Trigonal SrSc2HfO6 from first principles

This crystal was modelled from SrBi2HfO6 (R3) by replacing Bi by Sc.

Method
Structure relaxed by r2SCAN in our DFT code. Relaxed separately: the hybrid HSE06 (our DFT code), PBEsol (our DFT code) and the machine-learned potential MACE-MPA-0.

Computing times, on virtual CPUs of a shared AMD EPYC server
Method | k-points | One run
r2SCAN (our DFT code) | 5×5×5 | 40 s on 1 CPU
PBEsol (our DFT code) | 5×5×5 | 30 s on 1 CPU
SCAN (VASP) | 5×5×5 | not given
mBEEF (VASP) | 5×5×5 | not given
HSE06 (our DFT code) | 4×4×4 | 2.1 min on 1 CPU
HISS (our DFT code) | 3×3×3 | 59 s on 1 CPU
MACE-MPA-0 | n/a | under 1 s on 1 CPU
One run is the wall time to compute the 10-atom cell from scratch, at fixed geometry with those k-points, plus any analysis of its bands, orbitals and charges, which differs between methods. Semilocal runs correct the energies, forces and stresses of HSE06 (our DFT code) and HISS (our DFT code) for a coarse k-mesh, and a single run's time leaves them out.

Structure
Trigonal, R3 (No. 146, hexagonal axes), with a = 5.534 Å, c = 14.567 Å
O 9b (0.3270, 0.0096, 0.1233), 9b (0.2553, 0.3605, 0.2816)
Sr 3a (0, 0, 0.9844)
Hf 3a (0, 0, 0.5123)
Sc 3a (0, 0, 0.2140), 3a (0, 0, 0.7208)

Sr has 6 O at 2.41 to 2.70 Å; Hf has 6 O at 2.08 to 2.14 Å; Sc has 6 O at 2.03 to 2.22 Å.

Properties
Band gap (eV): r2SCAN gives 5.08, HSE06 gives 6.29, PBEsol gives 4.51
Formation energy (eV/atom): r2SCAN gives −3.682, HSE06 gives −3.532, PBEsol gives −3.461, MACE-MPA-0 gives −3.556
Volume per atom (Å³): r2SCAN gives 12.88, HSE06 gives 12.86, PBEsol gives 12.69, MACE-MPA-0 gives 13.22
Mean static permittivity: PBEsol gives 18.1
Bulk modulus (GPa): PBEsol gives 153, MACE-MPA-0 gives 136
Harmonic-mean electron mass (m_e): PBEsol gives 1.393
Mean electronic permittivity: PBEsol gives 4.50
Shear modulus (GPa): PBEsol gives 69, MACE-MPA-0 gives 65
Debye temperature from elasticity (K): PBEsol gives 489, MACE-MPA-0 gives 477
Highest TO phonon at Γ (cm⁻¹): r2SCAN gives 683, HSE06 gives 685, PBEsol gives 673, MACE-MPA-0 gives 630

In r2SCAN the gap is indirect; the valence edge is mainly O p.

Stability
At 0 K, r2SCAN finds no imaginary vibration at the zone centre.